Relaxed structures: La2C2O

The outermost plane of C on both faces of a (010) film of La2C2O was replaced by B, N or Si. The film has 40 atoms in its cell. They relaxed, at the in-plane lattice that an earlier step gave it.

A (010) film of La2C2O, about 9 Å thick (on the ordered crystal's own axes), relaxed in PBEsol:
40
Lattice="13.1017 0.0005 0 -1.1517 6.5746 0 0 0 21.2147" pbc="T T F"
C 9.248 1.339 7.078
C 3.278 1.949 7.078
C 2.527 1.154 7.734
C 9.999 2.134 7.734
La 11.863 0.04 7.799
La 0.663 3.248 7.799
La 7.574 3.484 8.016
La 3.8 6.378 8.016
O 5.687 4.931 8.188
O -0.864 4.931 8.255
O 6.263 1.644 8.698
C 2.085 4.468 9.134
C 9.289 5.394 9.134
La 8.266 0.178 9.238
La 4.26 3.11 9.238
O -0.288 1.644 9.436
La 10.838 3.447 9.819
La 0.537 6.415 9.819
C 8.566 4.712 10.088
C 2.808 5.15 10.088
C 9.142 1.425 11.127
C 3.384 1.863 11.127
La 11.414 0.16 11.395
La 1.112 3.128 11.395
O -0.864 4.931 11.779
La 7.69 3.465 11.977
La 3.684 6.397 11.977
C 2.661 1.181 12.081
C 9.865 2.107 12.081
O 5.687 4.931 12.517
O -0.288 1.644 12.96
O 6.263 1.644 13.027
La 8.15 0.197 13.198
La 4.376 3.091 13.198
La 11.287 3.327 13.415
La 0.088 6.535 13.415
C 1.951 4.441 13.481
C 9.423 5.421 13.481
C 8.672 4.626 14.137
C 2.702 5.236 14.137

A (010) film of La2C2O, about 9 Å thick (on the ordered crystal's own axes), with B for the outermost C, relaxed in PBEsol:
40
Lattice="13.1017 0.0005 0 -1.1517 6.5746 0 0 0 20.054" pbc="T T F"
B 9.539 1.044 6.282
B 2.987 2.244 6.282
La 7.558 3.534 7.113
La 3.817 6.328 7.113
C 2.899 1.201 7.226
C 9.627 2.086 7.226
La 0.685 3.291 7.205
La 10.689 6.572 7.205
O 5.687 4.931 7.513
O 6.263 1.644 7.711
O -0.864 4.931 7.722
La 8.18 0.2 8.613
La 4.346 3.088 8.613
C 2.147 4.534 8.578
C 9.228 5.329 8.578
O -0.288 1.644 8.688
La 10.738 3.322 9.136
La 0.636 6.54 9.136
C 8.477 4.62 9.441
C 2.897 5.243 9.441
C 9.053 1.332 10.613
C 3.473 1.956 10.613
La 11.314 0.035 10.918
La 1.212 3.253 10.918
La 7.604 3.487 11.441
O -0.864 4.931 11.366
La 3.77 6.375 11.441
C 2.722 1.246 11.476
C 9.804 2.041 11.476
O -0.288 1.644 12.332
O 5.687 4.931 12.343
O 6.263 1.644 12.541
La 1.261 0.003 12.849
La 11.265 3.285 12.849
C 2.323 4.489 12.828
C 9.051 5.374 12.828
La 8.134 0.247 12.941
La 4.392 3.041 12.941
B 8.963 4.331 13.772
B 2.411 5.531 13.772

A (010) film of La2C2O, about 9 Å thick (on the ordered crystal's own axes), with N for the outermost C, relaxed in PBEsol:
40
Lattice="13.1017 0.0005 0 -1.1517 6.5746 0 0 0 20.054" pbc="T T F"
N 9.258 1.382 6.629
N 3.268 1.906 6.629
La 11.826 0.076 7.254
C 2.538 1.136 7.267
C 9.988 2.152 7.267
La 0.7 3.211 7.254
La 7.632 3.426 7.523
La 3.743 6.436 7.523
O -0.864 4.931 7.625
O 5.687 4.931 7.616
O 6.263 1.644 8.187
La 8.241 0.141 8.626
La 4.285 3.147 8.626
C 2.092 4.44 8.624
C 9.283 5.422 8.624
O -0.288 1.644 8.931
La 10.876 3.47 9.22
La 0.499 6.393 9.22
C 8.574 4.751 9.579
C 2.8 5.112 9.579
C 9.15 1.463 10.475
C 3.376 1.824 10.475
La 11.452 0.183 10.834
La 1.074 3.105 10.834
O -0.864 4.931 11.123
C 2.668 1.153 11.43
C 9.858 2.135 11.43
La 7.665 3.428 11.428
La 3.709 6.434 11.428
O 5.687 4.931 11.867
O -0.288 1.644 12.429
O 6.263 1.644 12.438
La 8.207 0.139 12.531
La 4.318 3.149 12.531
La 11.25 3.364 12.8
C 1.962 4.423 12.787
C 9.412 5.439 12.787
La 0.124 6.499 12.8
N 8.682 4.669 13.425
N 2.692 5.193 13.425

A (010) film of La2C2O, about 9 Å thick (on the ordered crystal's own axes), with Si for the outermost C, relaxed in PBEsol:
40
Lattice="13.1017 0.0005 0 -1.1517 6.5746 0 0 0 20.054" pbc="T T F"
Si 9.339 1.138 5.755
Si 3.187 2.15 5.755
La 7.543 3.469 7.136
La 3.831 6.394 7.136
La 0.667 3.3 7.225
La 10.707 6.562 7.225
C 2.837 1.395 7.3
C 9.689 1.893 7.3
O 5.687 4.931 7.456
O -0.864 4.931 7.789
O 6.263 1.644 7.882
C 2.176 4.624 8.489
C 9.198 5.239 8.489
La 8.187 0.151 8.649
La 4.339 3.136 8.649
O -0.288 1.644 8.687
La 1.812 0.093 9.17
La 10.714 3.195 9.17
C 8.49 4.595 9.436
C 2.884 5.268 9.436
C 9.066 1.307 10.618
C 3.46 1.981 10.618
La 1.236 3.38 10.884
La 10.138 6.482 10.884
La 7.611 3.439 11.405
O -0.864 4.931 11.367
La 3.763 6.424 11.405
C 2.752 1.337 11.565
C 9.774 1.951 11.565
O 5.687 4.931 12.172
O -0.288 1.644 12.265
O 6.263 1.644 12.598
La 1.243 0.013 12.829
La 11.283 3.275 12.829
C 2.261 4.682 12.754
C 9.113 5.18 12.754
La 8.119 0.181 12.918
La 4.407 3.107 12.918
Si 8.764 4.425 14.299
Si 2.611 5.438 14.299
